Relaxed structures: Pd4Au2Ag3

In Pd4Au2Ag3, every Pd atom was replaced by Ni or Pt. Each began in the structure of Pd4Au2Ag3, and the atoms and the lattice relaxed within its symmetry.

Pd4Au2Ag3 (C2/m), relaxed in PBEsol:
{"group": "C2/m", "cell": {"a": 8.763, "b": 4.023, "c": 8.382, "beta": 106.9}, "sites": [["Ag", "2a", 0, 0, 0], ["Ag", "4i", 0.166, 0.5, 0.5569], ["Au", "4i", 0.1664, 0.5, 0.2207], ["Pd", "4i", 0.0004, 0, 0.6664], ["Pd", "4i", 0.1662, 0.5, 0.8881]]}

Pd4Au2Ag3 (C2/m), relaxed in HSE06:
{"group": "C2/m", "cell": {"a": 8.79, "b": 4.115, "c": 8.46, "beta": 105.87}, "sites": [["Ag", "2a", 0, 0, 0], ["Ag", "4i", 0.1657, 0.5, 0.5576], ["Au", "4i", 0.1677, 0.5, 0.2204], ["Pd", "4i", 0.0013, 0, 0.3336], ["Pd", "4i", 0.1652, 0.5, 0.8878]]}

Ni4Au2Ag3 (C2/m), spin-polarized, relaxed in PBEsol:
{"group": "C2/m", "cell": {"a": 8.249, "b": 3.892, "c": 8.049, "beta": 104.45}, "sites": [["Ag", "2a", 0, 0, 0], ["Ag", "4i", 0.1647, 0.5, 0.5619], ["Au", "4i", 0.1663, 0.5, 0.2156], ["Ni", "4i", 0.0033, 0, 0.6693], ["Ni", "4i", 0.1654, 0.5, 0.8881]]}

Ni4Au2Ag3 (C2/m), spin-polarized, relaxed in HSE06 (doubtful):
{"group": "C2/m", "cell": {"a": 8.474, "b": 4.047, "c": 8.325, "beta": 105.01}, "sites": [["Ag", "2a", 0, 0, 0], ["Ag", "4i", 0.1668, 0.5, 0.5635], ["Au", "4i", 0.1632, 0.5, 0.2167], ["Ni", "4i", 0.0038, 0, 0.6693], ["Ni", "4i", 0.1701, 0.5, 0.8926]]}

Pt4Au2Ag3 (C2/m), relaxed in PBEsol:
{"group": "C2/m", "cell": {"a": 9.026, "b": 3.956, "c": 8.49, "beta": 109.36}, "sites": [["Ag", "2a", 0, 0, 0], ["Ag", "4i", 0.1674, 0.5, 0.5556], ["Au", "4i", 0.1616, 0.5, 0.2224], ["Pt", "4i", 0.008, 0, 0.6684], ["Pt", "4i", 0.1698, 0.5, 0.8892]]}

Pt4Au2Ag3 (C2/m), relaxed in HSE06:
{"group": "C2/m", "cell": {"a": 9.169, "b": 3.96, "c": 8.617, "beta": 109.86}, "sites": [["Ag", "2a", 0, 0, 0], ["Ag", "4i", 0.1671, 0.5, 0.5558], ["Au", "4i", 0.1607, 0.5, 0.2226], ["Pt", "4i", 0.0102, 0, 0.6708], ["Pt", "4i", 0.1714, 0.5, 0.8907]]}

Ni4Au2Ag3 (C2/m), held on the lattice of Pd4Au2Ag3, spin-polarized, relaxed in r2SCAN:
{"group": "C2/m", "cell": {"a": 8.8, "b": 4.084, "c": 8.454, "beta": 106.34}, "sites": [["Ag", "2a", 0, 0, 0], ["Ag", "4i", 0.1637, 0.5, 0.5574], ["Au", "4i", 0.1684, 0.5, 0.2123], ["Ni", "4i", 0.0126, 0, 0.6874], ["Ni", "4i", 0.15, 0.5, 0.8726]]}

Ni4Au2Ag3 (C2/m), held on the lattice of Pd4Au2Ag3, spin-polarized, relaxed in PBEsol:
{"group": "C2/m", "cell": {"a": 8.763, "b": 4.023, "c": 8.382, "beta": 106.9}, "sites": [["Ag", "2a", 0, 0, 0], ["Ag", "4i", 0.1642, 0.5, 0.5598], ["Au", "4i", 0.1675, 0.5, 0.2137], ["Ni", "4i", 0.0093, 0, 0.6782], ["Ni", "4i", 0.1622, 0.5, 0.8843]]}
